Computed properties of BaSr3Ta4Ir4 (I4mm)

BaSr3Ta4Ir4 was derived from SrTaIr (P4/nmm) by replacing 25% of the Sr by Ba in an ordered pattern.

The geometry is from r2SCAN (VASP, 520 eV cutoff) under symmetry constraints. Values from PBEsol (Quantum ESPRESSO) and the machine-learned potential PET-MAD-S 1.6 follow a separate relaxation.

Computing times, on virtual CPUs of a shared Intel Xeon server
Method | k-points | One run
r2SCAN (VASP) | 6×6×6 | not given
r2SCAN (GPAW) | 6×6×6 | 9.1 min on 8 CPUs
PBEsol (Quantum ESPRESSO) | 6×6×6 | not given
r2SCAN-L (VASP) | 6×6×6 | not given
PET-MAD-S 1.6 | n/a | under 1 s on 1 CPU
One run is the wall time to compute the 12-atom cell from scratch, at fixed geometry with those k-points, plus any analysis of its bands, orbitals and charges, which differs between methods.

The density of states is a broadened average over interpolated bands, and can be 20% or more from the value at the Fermi level itself.

Tetragonal, I4mm (No. 107), with a = 6.410 Å, c = 15.332 Å
Ba 2a (0, 0, 0.9312)
Sr 2a (0, 0, 0.4221), 4b (0, 1/2, 0.0772)
Ta 8c (0.250, 0.250, 0.2490)
Ir 2a (0, 0, 0.1709), 2a (0, 0, 0.6678), 4b (0, 1/2, 0.3287)

Method | Formation energy (eV/atom) | Volume per atom (Å³) | Bulk modulus (GPa) | Density of states within 0.4 eV of E_F (states/eV per atom)
r2SCAN | −0.428 | 26.25 | n/a | 0.75
PBEsol | −0.285 | 25.25 | n/a | 0.79
PET-MAD-S 1.6 | −0.428 | 26.32 | 55 | n/a

It has no band gap in r2SCAN.

At 0 K, PET-MAD-S 1.6 finds no imaginary vibration in a supercell of 48 atoms. Its r2SCAN energy of mixing from SrTaIr and BaTaIr in the P4/nmm structure is +4 meV/atom.